Computed properties of MoCoNiSi6 (Imm2)

This crystal was modelled from RuCoNiSi6 (Imm2; itself made from NiSi2 by substitution) by replacing Ru by Mo.

We optimised the atoms and lattice with plane-wave PBE in VASP, keeping the symmetry. For comparison we relaxed it with the machine-learned potential PET-OMat-S.

Computing times, on virtual CPUs of a shared server
Method | k-points | One run
PBE (VASP) | 8×8×8 | 2.5 min on 4 CPUs
PET-OMat-S | n/a | under 1 s on 1 CPU
One run is the wall time to compute the 9-atom cell from scratch, at fixed geometry with those k-points, plus any analysis of its bands, orbitals and charges, which differs between methods.

The density of states is a broadened average over interpolated bands, and can be 20% or more from the value at the Fermi level itself. The properties listed below are for a state with no moment on Co or Ni.

Method | Formation energy (eV/atom) | Volume per atom (Å³) | Bulk modulus (GPa) | Density of states at E_F (states/eV per atom)
PBE | −0.242 | 14.01 | n/a | 0.29
PET-OMat-S | −0.242 | 14.02 | 150 | n/a

It has no band gap in PBE, and the states at the Fermi level are mainly Mo d and Co d.

At 0 K, PET-OMat-S finds it unstable, with imaginary vibration in a supercell of 72 atoms (down to 28i cm⁻¹).

{"space_group": "Imm2 (No. 44)", "abc_angstrom": [3.647, 6.297, 10.982], "angles": [90, 90, 90], "sites": [["Si", "4d", 0, 0.2544, 0.4993], ["Si", "4d", 0, 0.2108, 0.1597], ["Si", "4d", 0, 0.2838, 0.8404], ["Co", "2a", 0, 0, 0.9768], ["Ni", "2a", 0, 0, 0.338], ["Mo", "2a", 0, 0, 0.6865]]}